Crystal record: BiScSeTe2 (R-3m)

This crystal was built from BiSbSeTe2 (R-3m; itself made from Sb2SeTe2 by substitution) by replacing Sb by Sc.

The geometry is from r2SCAN+rVV10 (500 eV cutoff) under symmetry constraints. Single-point runs followed with the hybrid HSE06 and the hybrid HISS+SOC. Values from rVV10 follow a separate relaxation.

Computing times, on virtual CPUs of a shared AMD EPYC server
Method | k-points | One run
r2SCAN+rVV10 | 9×9×9 | 1.9 min on 2 CPUs
rVV10 | 9×9×9 | 77 s on 2 CPUs
r2SCAN | 9×9×9 | 1.8 min on 8 CPUs
HISS+SOC | 5×5×5 | 3.6 min on 16 CPUs
HSE06 | 9×9×9 | 1.8 min on 16 CPUs
One run is the wall time to compute the 10-atom cell from scratch, at fixed geometry with those k-points, plus any analysis of its bands, orbitals and charges, which differs between methods.

HISS is a doubly range-separated hybrid on PBE, with exact exchange only at middle range.

Property | Method and value
Band gap (eV) | r2SCAN+rVV10 gives 1.02, HSE06 gives 1.15, rVV10 gives 0.60, HISS+SOC gives 0.04
Formation energy (eV/atom) | r2SCAN+rVV10 gives −0.929, rVV10 gives −0.773
Volume per atom (Å³) | r2SCAN+rVV10 gives 30.55, rVV10 gives 31.39
Harmonic-mean electron mass (m_e) | r2SCAN+rVV10 gives 0.200, HSE06 gives 0.184
Highest TO phonon at Γ (cm⁻¹) | r2SCAN+rVV10 gives 245, rVV10 gives 224

In r2SCAN+rVV10 the gap is direct.

At 0 K, r2SCAN+rVV10 finds no imaginary vibration at the zone centre.

The crystal is trigonal (R-3m). Its primitive cell in POSCAR format:
BiScSeTe2
1.0
2.0775 3.5983 0
-2.0775 3.5983 0
0 -2.3988 20.4368
Se Sc Te Bi
2 2 4 2
Direct
0.2451 0.2451 0.7352
0.7549 0.7549 0.2648
0.448 0.448 0.3441
0.552 0.552 0.6559
0.1397 0.1397 0.419
0.3598 0.3598 0.0794
0.6402 0.6402 0.9206
0.8603 0.8603 0.581
0.0559 0.0559 0.1677
0.9441 0.9441 0.8323

Sc has 3 Se at 2.90 and 3 Te at 2.84 Å; Bi has 3 Se at 3.11 and 3 Te at 3.00 Å.